Relaxed structures from a DFT study of Pd on Zr's site in ZrO2 (P21/c)

They can include metastable forms and reference structures, such as a clean host or a free molecule. Learned potentials proposed many of the starting structures, and made any amorphous part.

A periodic cell (O96PdZr47, charge -4), relaxed in r2SCAN:
144
Lattice="-4.2916 10.4506 -5.2504 -4.2916 -10.4506 -5.2504 -6.8758 0 10.5295" pbc="T T T"
Pd -7.093 1.023 -8.231
O -8.889 -1.469 -7.694
O -6.938 -4.4 -7.052
Zr -10.272 -0.203 -6.784
Zr -8.108 -2.833 -6.367
Zr -8.147 2.384 -6.281
O -7.243 0.539 -6.222
O -6.286 -1.918 -6.101
O -6.365 3.454 -6.043
O -4.638 -9.064 -5.5
O -4.517 -3.977 -5.351
O -4.533 1.281 -5.357
O -4.54 6.452 -5.362
O -9.75 1.258 -5.245
O -9.198 -1.291 -5.102
O -7.369 -3.472 -4.386
O -7.357 7.004 -4.408
O -7.491 1.981 -4.15
Zr -5.542 -7.704 -4.123
Zr -10.759 -2.389 -4.145
Zr -5.611 -2.407 -4.147
Zr -5.638 2.821 -4.123
Zr -5.56 8.119 -4.143
Zr -8.502 0.242 -3.755
Zr -8.509 -5.027 -3.719
Zr -3.383 -5.022 -3.725
Zr -3.386 0.208 -3.727
Zr -3.385 5.433 -3.739
Zr -8.514 5.465 -3.723
O -6.767 -0.833 -3.481
O -6.746 4.453 -3.466
O -6.788 -6.108 -3.444
O -11.936 -0.869 -3.444
O -4.945 6.521 -2.751
O -10.104 -3.887 -2.735
O -4.955 -3.874 -2.733
O -4.973 1.325 -2.736
O -10.118 1.351 -2.687
O -5.276 -8.963 -2.536
O -4.444 -6.516 -2.513
O -9.62 -1.343 -2.499
O -4.48 -1.35 -2.497
O -4.481 3.845 -2.508
O -9.616 3.889 -2.496
O -7.789 -4.379 -1.786
O -2.624 -4.359 -1.787
O -12.916 0.862 -1.848
O -2.648 0.863 -1.809
O -7.789 6.077 -1.775
O -7.815 0.796 -1.746
Zr -6.039 -5.461 -1.535
Zr -11.201 -0.223 -1.504
Zr -6.048 -0.221 -1.514
Zr -6.033 5.013 -1.528
Zr -8.972 -2.838 -1.096
Zr -3.797 -2.825 -1.081
Zr -8.963 2.376 -1.095
Zr -3.79 2.384 -1.088
Zr -8.946 7.626 -1.079
O -7.23 -6.979 -0.81
O -12.363 -1.767 -0.821
O -7.215 -1.782 -0.839
O -2.158 -1.676 -0.801
O -7.212 3.453 -0.849
O -2.105 3.508 -0.807
O -7.241 8.701 -0.796
O -10.512 -3.99 -0.112
O -5.389 -3.953 -0.109
O -10.524 1.253 -0.093
O -5.394 1.265 -0.113
O -10.538 6.494 -0.088
O -5.384 6.483 -0.115
O -10.058 -6.503 0.13
O -4.933 -6.461 0.124
O -10.04 -1.279 0.13
O -4.924 -1.26 0.129
O -10.041 3.951 0.136
O -4.91 3.957 0.119
O -13.269 1.778 0.62
O -8.23 -8.672 0.849
O -13.363 -3.517 0.831
O -8.216 -3.472 0.835
O -8.209 1.745 0.836
O -3.085 1.757 0.841
O -8.214 6.96 0.844
Zr -6.473 -7.623 1.135
Zr -11.638 -2.376 1.147
Zr -6.474 -2.401 1.107
Zr -11.663 2.809 1.105
Zr -6.479 2.823 1.101
Zr -9.403 -5.004 1.544
Zr -4.229 0.218 1.546
Zr -9.406 0.204 1.56
Zr -9.409 5.441 1.557
O -7.653 -6.063 1.801
O -7.639 -0.862 1.804
O -2.526 -0.852 1.809
O -12.787 4.389 1.814
O -7.658 4.355 1.801
O -12.706 -0.96 1.891
O -10.978 -3.891 2.543
O -5.804 -3.874 2.518
O -10.902 1.348 2.54
O -5.831 1.35 2.507
O -10.976 6.583 2.546
O -10.493 -6.566 2.742
O -5.337 -1.359 2.747
O -5.337 3.874 2.747
O -10.458 9.118 2.718
O -10.39 -1.35 2.793
O -10.482 3.89 2.789
O -8.637 -4.332 3.458
O -3.568 0.799 3.503
O -8.605 0.874 3.469
O -8.645 6.075 3.462
Zr -6.904 -5.438 3.745
Zr -12.214 -0.224 3.732
Zr -6.898 -0.224 3.734
Zr -6.919 5.005 3.737
Zr -12.072 -5.463 3.766
Zr -12.064 4.983 3.77
Zr -9.845 -8.092 4.144
Zr -9.841 -2.815 4.176
Zr -9.843 2.372 4.172
Zr -4.658 2.381 4.153
Zr -9.853 7.655 4.195
O -8.069 -6.94 4.387
O -8.09 3.471 4.445
O -8.079 -1.743 4.456
O -6.24 1.261 5.135
O -10.989 9.072 5.258
O -10.892 -6.487 5.383
O -10.916 -1.274 5.422
O -5.758 -1.274 5.366
O -10.905 3.94 5.4
O -9.076 -3.466 6.111
O -9.064 1.721 6.087
Zr -7.343 -2.384 6.381
Zr -7.337 2.825 6.363
Zr -5.09 0.213 6.769
O -8.521 -0.873 7.095
O -8.528 4.328 7.083
O -6.664 1.328 7.734
Zr -7.733 -0.21 9.048

A periodic cell (O96PdZr47, charge -3, atomic moments summing to 1 μB), relaxed in r2SCAN:
144
Lattice="-4.2916 10.4506 -5.2504 -4.2916 -10.4506 -5.2504 -6.8758 0 10.5295" pbc="T T T"
O -8.904 -1.49 -7.702
O -6.928 -4.376 -7.067
Zr -10.275 -0.204 -6.813
O -6.945 0.846 -6.821
Zr -8.122 -2.845 -6.37
Zr -8.121 2.344 -6.377
O -6.364 -1.807 -6.092
O -6.363 3.48 -6.08
O -4.7 -9.074 -5.468
O -4.527 -3.952 -5.368
O -4.514 1.268 -5.354
O -4.534 6.427 -5.364
O -9.691 1.246 -5.291
O -9.184 -1.273 -5.113
O -7.362 -3.488 -4.408
O -7.373 6.963 -4.422
O -7.403 1.81 -4.342
Zr -5.623 -2.397 -4.164
Zr -5.632 2.814 -4.156
Zr -5.569 -7.681 -4.113
Zr -10.759 -2.386 -4.149
Zr -5.625 8.064 -4.126
Zr -8.517 -5.023 -3.718
Zr -3.375 -5.001 -3.733
Zr -8.54 0.225 -3.715
Zr -3.395 0.211 -3.737
Zr -8.536 5.437 -3.727
Zr -3.381 5.426 -3.74
O -6.796 -0.855 -3.461
O -6.793 -6.109 -3.432
O -11.94 -0.869 -3.431
O -6.795 4.369 -3.449
O -4.967 6.491 -2.757
O -10.103 -3.89 -2.734
O -4.964 -3.877 -2.744
O -10.111 1.345 -2.7
O -4.976 1.327 -2.742
O -5.168 -8.988 -2.582
O -4.421 -6.535 -2.52
O -9.624 -1.352 -2.498
O -4.489 -1.35 -2.518
O -4.481 3.847 -2.515
O -9.62 3.874 -2.502
O -7.783 -4.377 -1.789
O -2.634 -4.345 -1.798
O -7.801 0.838 -1.765
O -12.875 0.911 -1.819
O -2.654 0.861 -1.818
O -7.787 6.081 -1.788
Zr -6.034 -5.465 -1.532
Zr -11.204 -0.232 -1.5
Zr -6.053 -0.223 -1.521
Zr -6.044 4.995 -1.528
Zr -8.97 -2.848 -1.095
Zr -3.822 -2.829 -1.097
Zr -8.976 2.384 -1.079
Zr -3.798 2.386 -1.092
Zr -8.944 7.629 -1.085
O -7.228 -6.98 -0.812
O -12.353 -1.794 -0.84
O -7.23 -1.768 -0.829
O -2.177 -1.693 -0.806
O -7.23 3.457 -0.826
O -2.115 3.509 -0.811
O -7.237 8.709 -0.795
O -10.519 -3.99 -0.105
O -5.405 -3.964 -0.112
O -10.551 1.262 -0.078
O -5.401 1.262 -0.115
O -10.537 6.504 -0.094
O -5.395 6.483 -0.114
O -10.051 -6.511 0.142
O -4.916 -6.49 0.117
O -10.039 -1.278 0.122
O -4.931 -1.268 0.121
O -10.022 3.974 0.122
O -4.917 3.956 0.118
O -8.207 -8.699 0.83
O -13.37 -3.492 0.84
O -8.221 -3.483 0.839
Pd -14.294 0.154 0.848
O -8.224 1.743 0.844
O -3.097 1.762 0.843
O -8.21 6.968 0.845
O -13.407 2.034 0.933
Zr -6.466 -7.627 1.115
Zr -11.625 -2.394 1.131
Zr -6.486 -2.4 1.108
Zr -6.483 2.821 1.106
Zr -11.635 2.852 1.127
Zr -4.243 0.218 1.535
Zr -9.394 5.444 1.549
Zr -9.398 -5.021 1.552
Zr -9.42 0.204 1.557
O -7.647 -6.08 1.806
O -12.666 -0.861 1.809
O -7.653 -0.861 1.804
O -2.547 -0.87 1.806
O -7.652 4.354 1.808
O -12.742 4.479 1.796
O -10.972 -3.897 2.536
O -5.81 -3.882 2.516
O -5.837 1.343 2.515
O -10.965 1.357 2.548
O -10.954 6.593 2.54
O -5.346 -1.357 2.747
O -10.458 9.117 2.733
O -10.481 -6.59 2.775
O -10.406 -1.364 2.764
O -10.474 3.886 2.774
O -5.333 3.867 2.751
O -8.638 -4.349 3.466
O -3.54 0.82 3.476
O -8.635 0.863 3.466
O -8.643 6.053 3.471
Zr -6.897 -5.435 3.74
Zr -12.167 -0.205 3.704
Zr -6.905 -0.221 3.735
Zr -6.909 4.988 3.745
Zr -12.068 -5.465 3.764
Zr -12.069 4.997 3.757
Zr -9.806 -8.079 4.241
Zr -9.837 -2.817 4.168
Zr -9.834 2.379 4.18
Zr -4.658 2.373 4.156
Zr -9.839 7.615 4.172
O -8.05 -6.956 4.413
O -8.079 -1.742 4.449
O -8.078 3.459 4.452
O -6.239 1.26 5.148
O -11.045 8.981 5.263
O -10.927 -6.46 5.385
O -10.934 -1.267 5.386
O -5.755 -1.264 5.372
O -10.9 3.924 5.397
O -9.084 -3.442 6.102
O -9.057 1.721 6.096
Zr -7.332 -2.384 6.372
Zr -7.324 2.811 6.387
Zr -5.092 0.223 6.792
O -8.52 -0.871 7.088
O -8.513 4.334 7.08
O -6.655 1.317 7.769
Zr -7.766 -0.225 9.015

A periodic cell (O96PdZr47, charge -1, atomic moments summing to 1 μB), relaxed in r2SCAN:
144
Lattice="-4.2916 10.4506 -5.2504 -4.2916 -10.4506 -5.2504 -6.8758 0 10.5295" pbc="T T T"
Pd -7.589 0.095 -8.721
O -9.227 1.278 -8.024
O -8.843 -1.448 -7.692
O -6.917 -4.348 -7.069
O -6.873 0.897 -7.026
Zr -10.344 -0.235 -6.773
Zr -8.119 2.397 -6.373
Zr -8.11 -2.859 -6.335
O -6.379 -1.734 -6.064
O -6.381 3.487 -6.072
O -4.679 -9.017 -5.547
O -4.532 -3.939 -5.373
O -9.683 1.272 -5.378
O -4.526 1.268 -5.368
O -4.526 6.511 -5.365
O -9.207 -1.272 -5.106
O -7.35 -3.49 -4.409
O -7.361 1.735 -4.445
O -7.352 6.967 -4.428
Zr -5.582 -7.668 -4.176
Zr -5.632 2.829 -4.153
Zr -10.777 -2.401 -4.13
Zr -5.622 -2.393 -4.147
Zr -5.603 8.087 -4.139
Zr -8.526 -5.025 -3.712
Zr -3.387 -5.001 -3.733
Zr -8.544 0.218 -3.722
Zr -3.383 0.223 -3.72
Zr -3.387 5.443 -3.728
Zr -8.537 5.452 -3.726
O -6.804 -6.112 -3.433
O -11.954 -0.88 -3.426
O -6.81 -0.871 -3.439
O -6.819 4.344 -3.439
O -10.111 -3.887 -2.722
O -4.96 -3.885 -2.74
O -10.116 1.344 -2.736
O -4.982 1.342 -2.746
O -4.965 6.529 -2.741
O -4.477 -6.587 -2.516
O -9.63 -1.349 -2.491
O -4.483 -1.346 -2.508
O -9.63 3.878 -2.502
O -4.49 3.875 -2.516
O -7.786 -4.363 -1.791
O -2.636 -4.352 -1.801
O -12.927 0.863 -1.808
O -7.794 0.868 -1.798
O -2.665 0.872 -1.814
O -7.793 6.092 -1.799
Zr -6.052 -5.45 -1.529
Zr -11.21 -0.224 -1.504
Zr -6.058 -0.218 -1.52
Zr -6.057 5.003 -1.522
Zr -8.968 -2.836 -1.088
Zr -3.805 -2.827 -1.09
Zr -8.978 2.396 -1.087
Zr -3.821 2.399 -1.095
Zr -8.975 7.613 -1.082
O -7.238 -6.964 -0.807
O -12.374 -1.76 -0.802
O -7.237 -1.748 -0.811
O -2.081 -1.729 -0.808
O -7.245 3.483 -0.808
O -2.136 3.537 -0.806
O -7.249 8.705 -0.793
O -10.544 -3.966 -0.097
O -5.391 -3.956 -0.109
O -10.54 1.261 -0.102
O -5.405 1.268 -0.111
O -10.552 6.493 -0.092
O -5.392 6.483 -0.102
O -10.06 -6.495 0.129
O -4.907 -6.493 0.111
O -10.052 -1.274 0.133
O -4.914 -1.267 0.121
O -10.062 3.955 0.131
O -4.927 3.958 0.125
O -8.208 -8.71 0.819
O -13.375 -3.472 0.85
O -8.219 -3.489 0.835
O -8.218 1.738 0.83
O -3.074 1.741 0.817
O -13.399 1.78 0.831
O -8.221 6.957 0.837
Zr -6.481 -7.616 1.106
Zr -11.627 -2.412 1.112
Zr -6.485 -2.397 1.112
Zr -11.693 2.805 1.118
Zr -6.491 2.832 1.111
Zr -9.401 -5.019 1.547
Zr -9.401 0.22 1.538
Zr -4.248 0.223 1.528
Zr -9.419 5.44 1.547
O -7.664 -6.1 1.823
O -12.742 -0.87 1.835
O -7.665 -0.87 1.817
O -2.542 -0.887 1.827
O -12.816 4.383 1.835
O -7.678 4.354 1.825
O -10.968 -3.889 2.533
O -5.823 -3.881 2.522
O -10.963 1.336 2.539
O -5.825 1.345 2.514
O -10.982 6.58 2.539
O -10.499 -6.582 2.761
O -10.47 -1.353 2.763
O -5.344 -1.349 2.754
O -10.501 3.884 2.773
O -5.348 3.879 2.75
O -10.489 9.112 2.772
O -3.493 0.877 3.446
O -8.643 -4.36 3.464
O -8.645 0.871 3.462
O -8.66 6.101 3.473
Zr -6.914 -0.22 3.738
Zr -6.925 5.009 3.74
Zr -12.066 -5.456 3.756
Zr -6.909 -5.454 3.752
Zr -12.025 -0.239 3.763
Zr -12.068 5.014 3.755
Zr -9.836 -8.1 4.202
Zr -9.82 -2.84 4.171
Zr -9.831 2.398 4.168
Zr -4.677 2.393 4.153
Zr -9.839 7.648 4.186
O -8.096 3.48 4.448
O -8.098 -6.956 4.45
O -8.096 -1.739 4.455
O -6.245 1.268 5.13
O -10.931 -6.457 5.39
O -10.914 -1.27 5.391
O -5.774 -1.271 5.384
O -10.932 3.96 5.392
O -10.939 9.263 5.425
O -9.08 -3.477 6.094
O -9.078 1.745 6.09
Zr -7.35 -2.38 6.388
Zr -7.338 2.826 6.373
Zr -5.1 0.219 6.781
O -8.53 -0.863 7.087
O -8.531 4.347 7.077
O -6.662 1.323 7.733
Zr -7.764 -0.177 9.035

A periodic cell (O48PdZr23, charge -4), relaxed in r2SCAN:
72
Lattice="6.0144 -5.2253 -5.2696 6.0144 5.2253 -5.2696 3.4302 0 10.5104" pbc="T T T"
O 8.479 0.753 -7.058
Zr 10.336 -0.241 -6.832
Zr 7.383 2.366 -6.38
Zr 7.355 -2.934 -6.271
O 9.093 -1.717 -6.065
O 10.978 1.183 -5.318
O 6.141 3.742 -5.295
O 6.281 -1.286 -5.137
O 11.468 -1.302 -5.126
O 8.124 1.714 -4.469
O 8.125 -3.377 -4.422
Zr 9.83 -2.397 -4.191
Zr 9.896 2.786 -4.154
Zr 4.741 -2.488 -4.106
Zr 6.932 0.19 -3.758
Zr 12.103 0.192 -3.707
O 8.688 -0.859 -3.437
O 5.385 1.255 -2.782
O 10.5 1.319 -2.732
O 5.164 -3.811 -2.597
O 5.905 -1.351 -2.518
O 10.983 -1.355 -2.511
O 5.694 3.717 -2.458
O 2.691 1.001 -1.977
O 7.707 0.873 -1.822
O 12.812 0.851 -1.802
O 7.721 -4.339 -1.605
Zr 4.257 -0.255 -1.553
Zr 9.406 -0.245 -1.516
Zr 14.643 -0.208 -1.481
Zr 6.483 -2.913 -1.135
Zr 6.487 2.37 -1.12
O 3.217 -1.931 -0.934
O 8.225 -1.738 -0.8
O 8.202 3.455 -0.769
O 4.944 1.246 -0.137
O 10.056 1.249 -0.118
O 5.415 -1.282 0.117
O 10.553 -1.285 0.119
Pd 1.618 -0.098 0.329
O 7.259 1.711 0.83
O 7.226 -3.456 0.903
O 12.345 1.751 0.852
Zr 8.99 -2.432 1.103
Zr 8.988 2.824 1.102
Zr 6.067 0.189 1.525
Zr 11.212 0.191 1.534
O 7.821 -0.878 1.799
O 12.915 -0.904 1.778
O 7.829 4.337 1.848
O 2.76 -1.063 1.943
O 9.685 -3.955 2.473
O 4.503 1.314 2.494
O 9.629 1.33 2.506
O 5.108 -1.381 2.749
O 10.092 -1.41 2.74
O 10.203 3.856 2.687
O 6.855 0.892 3.409
Zr 8.557 -0.269 3.742
Zr 3.314 -0.239 3.69
Zr 5.652 2.372 4.139
Zr 5.654 -2.839 4.172
O 7.293 -1.657 4.48
O 7.277 3.539 4.454
O 8.914 -3.742 4.977
O 9.218 1.189 5.128
O 4.095 1.273 5.147
O 4.513 -1.277 5.351
O 6.445 1.677 5.991
Zr 8.124 2.824 6.363
Zr 5.241 0.201 6.748
O 6.956 -0.905 7.06

A periodic cell (O48PdZr23, charge -4), relaxed in r2SCAN:
72
Lattice="6.0144 -5.2253 -5.2696 6.0144 5.2253 -5.2696 3.4302 0 10.5104" pbc="T T T"
O 8.45 0.807 -7.079
Zr 10.264 -0.175 -6.82
Zr 7.309 2.397 -6.389
Zr 7.355 -2.891 -6.29
O 9.08 -1.726 -6.136
O 10.923 1.259 -5.332
O 6.138 3.844 -5.329
O 6.252 -1.255 -5.16
O 11.416 -1.243 -5.144
O 8.056 -3.322 -4.46
O 8.136 1.657 -4.534
Zr 9.753 -2.407 -4.21
Zr 9.832 2.846 -4.199
Zr 4.748 -2.493 -4.141
Zr 6.898 0.215 -3.762
Zr 12.034 0.224 -3.722
O 8.663 -0.829 -3.454
Pd 7.439 4.192 -3.411
O 5.332 1.298 -2.785
O 10.451 1.364 -2.736
O 5.149 -3.793 -2.607
O 5.877 -1.337 -2.55
O 10.959 -1.295 -2.502
O 5.625 3.769 -2.455
O 2.522 0.83 -1.817
O 7.66 0.882 -1.829
O 12.774 0.854 -1.799
O 7.743 -4.253 -1.633
Zr 4.256 -0.245 -1.542
Zr 9.383 -0.216 -1.533
Zr 14.565 -0.195 -1.531
Zr 6.47 -2.868 -1.146
Zr 6.499 2.413 -1.118
O 3.094 -1.823 -0.9
O 8.211 -1.707 -0.808
O 8.236 3.482 -0.754
O 4.921 1.278 -0.156
O 10.035 1.261 -0.109
O 5.45 -1.279 0.054
O 10.531 -1.27 0.112
O 7.223 1.729 0.829
O 12.351 1.761 0.842
O 7.198 -3.445 0.889
Zr 8.952 -2.412 1.092
Zr 8.958 2.855 1.096
O 3.299 -0.462 1.471
Zr 5.989 0.203 1.515
Zr 11.181 0.212 1.521
O 12.899 -0.849 1.747
O 7.781 -0.851 1.789
O 7.765 4.358 1.822
O 9.649 -3.927 2.455
O 4.55 1.442 2.532
O 9.595 1.355 2.509
O 10.078 -1.377 2.73
O 10.139 3.882 2.673
O 5.095 -1.392 2.767
O 6.807 0.872 3.447
Zr 3.311 -0.187 3.583
Zr 8.513 -0.25 3.723
Zr 5.605 2.403 4.148
Zr 5.613 -2.824 4.173
O 7.332 -1.729 4.444
O 7.264 3.53 4.427
O 9.045 -3.854 4.991
O 9.176 1.239 5.125
O 4.06 1.271 5.131
O 4.531 -1.267 5.355
O 6.389 1.737 6.064
Zr 8.102 2.864 6.322
Zr 5.212 0.196 6.742
O 6.96 -0.881 7.04

A periodic cell (O48PdZr23, charge -3, atomic moments summing to 1 μB), relaxed in r2SCAN:
72
Lattice="6.0144 -5.2253 -5.2696 6.0144 5.2253 -5.2696 3.4302 0 10.5104" pbc="T T T"
O 8.493 0.82 -7.047
Zr 10.3 -0.224 -6.815
Zr 7.327 2.426 -6.354
Zr 7.35 -2.884 -6.339
O 9.093 -1.753 -6.128
O 10.879 1.249 -5.329
O 6.174 3.855 -5.298
O 6.261 -1.264 -5.16
O 11.41 -1.281 -5.163
O 8.083 -3.355 -4.464
O 8.05 1.797 -4.387
Zr 9.804 -2.395 -4.192
Zr 9.836 2.839 -4.134
Zr 12.118 0.238 -3.792
Zr 6.907 0.199 -3.744
O 8.679 -0.814 -3.481
Pd 7.062 -4.905 -3.408
O 5.334 1.3 -2.763
O 10.456 1.33 -2.73
O 5.234 -3.828 -2.638
O 5.861 -1.365 -2.542
O 10.979 -1.342 -2.541
O 5.758 3.773 -2.486
O 2.523 0.831 -1.828
O 7.617 0.767 -1.76
O 12.768 0.797 -1.798
Zr 4.253 -0.258 -1.559
Zr 9.409 -0.232 -1.541
Zr 14.577 -0.219 -1.535
Zr 6.456 -2.871 -1.056
Zr 6.46 2.363 -1.115
O 7.48 -4.62 -0.884
O 8.261 -1.866 -0.884
O 8.284 3.292 -0.917
O 3.087 -1.785 -0.835
O 4.894 1.235 -0.118
O 10.057 1.252 -0.113
O 5.408 -1.276 0.073
O 10.534 -1.257 0.105
O 12.366 1.763 0.816
O 7.179 1.797 0.862
O 7.067 -3.198 1.112
Zr 8.945 -2.409 1.111
Zr 8.97 2.81 1.069
Zr 6.019 0.201 1.544
Zr 11.213 0.219 1.53
O 7.857 -0.738 1.732
O 12.935 -0.859 1.768
O 2.813 -0.811 1.809
O 7.832 4.39 1.751
O 9.65 -3.916 2.453
O 4.44 1.35 2.534
O 9.624 1.36 2.509
O 5.06 -1.369 2.73
O 10.091 -1.376 2.73
O 10.151 3.87 2.675
O 6.79 0.865 3.448
Zr 3.206 -0.194 3.744
Zr 8.532 -0.226 3.716
Zr 5.626 -2.84 4.124
Zr 5.602 2.393 4.152
O 7.342 -1.731 4.399
O 7.291 3.502 4.414
O 9.058 -3.847 4.971
O 9.19 1.228 5.13
O 4.062 1.285 5.151
O 4.494 -1.251 5.334
O 6.399 1.737 6.062
Zr 8.17 -2.47 6.342
Zr 8.148 2.87 6.324
Zr 5.211 0.204 6.741
O 6.954 -0.895 7.028

A periodic cell (O96PdZr47, charge -1, atomic moments summing to 1 μB), relaxed in r2SCAN:
144
Lattice="-4.2916 10.4506 -5.2504 -4.2916 -10.4506 -5.2504 -6.8758 0 10.5295" pbc="T T T"
Pd -7.583 0.15 -8.695
O -9.203 1.291 -8.021
O -8.743 -1.38 -7.753
O -6.923 -4.359 -7.061
Zr -10.326 -0.229 -6.783
O -6.859 0.898 -6.844
Zr -8.097 -2.847 -6.344
Zr -8.11 2.408 -6.339
O -6.356 -1.766 -6.072
O -6.383 3.505 -6.043
O -4.677 -9.05 -5.536
O -4.534 -3.955 -5.367
O -9.686 1.271 -5.371
O -4.535 6.487 -5.367
O -4.515 1.27 -5.343
O -9.198 -1.268 -5.13
O -7.356 -3.486 -4.413
O -7.393 1.794 -4.368
O -7.355 6.969 -4.429
Zr -5.583 -7.668 -4.177
Zr -5.592 8.093 -4.176
Zr -10.772 -2.403 -4.141
Zr -5.623 -2.398 -4.145
Zr -5.628 2.838 -4.133
Zr -8.527 -5.027 -3.714
Zr -3.391 -5.009 -3.727
Zr -8.54 0.223 -3.72
Zr -3.384 0.221 -3.713
Zr -3.39 5.448 -3.727
Zr -8.537 5.456 -3.717
O -6.803 -6.116 -3.436
O -11.946 -0.877 -3.435
O -6.807 -0.86 -3.449
O -6.805 4.369 -3.429
O -10.114 -3.889 -2.726
O -4.967 -3.889 -2.737
O -10.119 1.339 -2.727
O -4.983 1.347 -2.732
O -4.965 6.574 -2.737
O -4.485 -6.59 -2.51
O -9.627 -1.353 -2.501
O -4.493 -1.35 -2.51
O -9.637 3.875 -2.49
O -4.485 3.882 -2.505
O -7.793 -4.368 -1.791
O -2.64 -4.355 -1.805
O -12.935 0.85 -1.796
O -7.806 0.85 -1.778
O -2.666 0.863 -1.811
O -7.793 6.092 -1.791
Zr -6.057 -5.454 -1.527
Zr -11.209 -0.228 -1.505
Zr -6.06 -0.221 -1.515
Zr -6.055 5.01 -1.515
Zr -8.974 -2.841 -1.089
Zr -3.819 -2.833 -1.09
Zr -8.981 2.39 -1.078
Zr -3.821 2.392 -1.092
Zr -8.973 7.612 -1.085
O -7.238 -6.967 -0.802
O -12.373 -1.77 -0.814
O -7.238 -1.759 -0.814
O -2.125 -1.716 -0.818
O -7.244 3.477 -0.808
O -2.128 3.523 -0.81
O -7.234 8.702 -0.81
O -10.55 -3.966 -0.094
O -5.402 -3.96 -0.104
O -10.552 1.255 -0.089
O -5.403 1.264 -0.104
O -10.548 6.481 -0.094
O -5.386 6.487 -0.102
O -10.057 -6.498 0.13
O -4.915 -6.487 0.126
O -10.054 -1.278 0.128
O -4.922 -1.27 0.125
O -10.078 3.939 0.144
O -4.925 3.952 0.125
O -8.21 -8.714 0.823
O -8.223 -3.495 0.838
O -8.222 1.736 0.839
O -3.074 1.741 0.826
O -8.22 6.959 0.836
O -13.386 -3.464 0.853
O -13.437 1.726 0.886
Zr -6.483 -7.622 1.115
Zr -11.645 -2.401 1.113
Zr -6.487 -2.405 1.115
Zr -11.7 2.79 1.137
Zr -6.489 2.827 1.114
Zr -9.405 -5.023 1.549
Zr -9.409 0.211 1.542
Zr -4.242 0.213 1.529
Zr -9.414 5.433 1.548
O -7.673 -6.113 1.837
O -7.667 -0.873 1.815
O -2.515 -0.882 1.825
O -12.755 -0.84 1.831
O -7.674 4.35 1.82
O -12.826 4.359 1.842
O -10.974 -3.891 2.53
O -5.829 -3.887 2.53
O -5.816 1.335 2.519
O -10.985 6.572 2.534
O -10.971 1.333 2.55
O -10.481 9.103 2.731
O -10.501 -6.594 2.767
O -10.478 -1.362 2.757
O -5.341 -1.352 2.75
O -10.506 3.871 2.769
O -5.346 3.872 2.751
O -3.479 0.872 3.448
O -8.653 -4.375 3.472
O -8.648 0.862 3.465
O -8.664 6.079 3.471
Zr -6.915 -0.225 3.737
Zr -6.926 5.007 3.738
Zr -12.068 -5.457 3.755
Zr -6.925 -5.474 3.765
Zr -12.031 -0.229 3.784
Zr -12.069 5.008 3.758
Zr -9.861 -8.119 4.2
Zr -9.831 -2.847 4.171
Zr -9.83 2.394 4.178
Zr -4.673 2.389 4.155
Zr -9.851 7.647 4.174
O -8.095 -1.754 4.444
O -8.09 3.47 4.446
O -8.117 -6.993 4.479
O -6.243 1.264 5.133
O -10.967 9.168 5.314
O -10.929 -6.477 5.39
O -10.912 -1.273 5.395
O -5.771 -1.275 5.369
O -10.92 3.955 5.397
O -9.081 -3.488 6.093
O -9.069 1.741 6.098
Zr -7.349 -2.391 6.374
Zr -7.337 2.826 6.374
Zr -5.1 0.209 6.778
O -8.533 -0.875 7.078
O -8.527 4.356 7.073
O -6.662 1.32 7.734
Zr -7.763 -0.201 9.015

A periodic cell (O48PdZr23), relaxed in HSE06:
72
Lattice="6.0144 -5.2253 -5.2696 6.0144 5.2253 -5.2696 3.4302 0 10.5104" pbc="T T T"
O 8.54 0.899 -7.083
Zr 10.23 -0.234 -6.787
Zr 7.297 -2.87 -6.373
Zr 7.355 2.431 -6.376
O 9.032 -1.758 -6.029
O 10.923 1.28 -5.434
O 11.361 -1.28 -5.159
O 6.232 -1.205 -5.152
O 6.246 4.138 -5.087
O 8.095 1.761 -4.463
O 7.996 -3.596 -4.421
Zr 9.759 -2.433 -4.159
Zr 9.829 2.825 -4.196
Zr 12.063 0.208 -3.77
Zr 6.909 0.248 -3.744
O 8.614 -0.887 -3.447
O 5.395 -3.94 -2.825
O 10.484 1.339 -2.796
O 5.355 1.391 -2.753
O 10.946 -1.351 -2.534
O 5.801 -1.348 -2.527
O 5.902 3.918 -2.507
O 12.797 0.894 -1.885
O 7.704 -4.331 -1.846
O 2.526 0.893 -1.846
O 7.673 0.882 -1.834
Zr 9.401 -0.213 -1.552
Zr 4.232 -0.208 -1.549
Zr 14.562 -0.144 -1.548
Zr 6.47 -2.801 -1.132
Zr 6.505 2.386 -1.083
O 3.068 -1.729 -0.813
O 8.209 -1.735 -0.834
O 8.214 3.517 -0.808
O 4.918 1.263 -0.122
O 10.071 1.278 -0.147
O 5.394 -1.274 0.1
O 10.535 -1.257 0.103
O 7.247 -3.513 0.744
O 7.259 1.727 0.786
O 12.398 1.721 0.777
Zr 8.964 -2.389 1.072
Zr 8.969 2.856 1.101
Zr 6.058 0.225 1.509
Zr 11.205 0.227 1.514
O 2.667 -0.867 1.828
O 7.769 -0.891 1.811
Pd 0.978 0.118 1.799
O 7.764 4.344 1.812
O 12.92 -0.903 1.86
O 9.667 -3.89 2.419
O 4.491 1.334 2.497
O 9.654 1.351 2.485
O 4.947 -1.346 2.735
O 10.086 -1.345 2.733
O 10.098 3.894 2.749
O 6.829 0.919 3.393
Zr 3.447 -0.233 3.744
Zr 8.533 -0.205 3.715
Zr 5.635 -2.836 4.15
Zr 5.655 2.414 4.141
O 7.287 -1.654 4.453
O 7.374 3.539 4.452
O 9.039 -3.75 4.909
O 4.084 1.279 5.096
O 9.215 1.339 5.112
O 4.523 -1.261 5.379
O 6.416 1.754 6.03
Zr 8.136 -2.412 6.3
Zr 8.141 2.901 6.326
Zr 5.24 0.24 6.757
O 6.926 -0.882 7.073
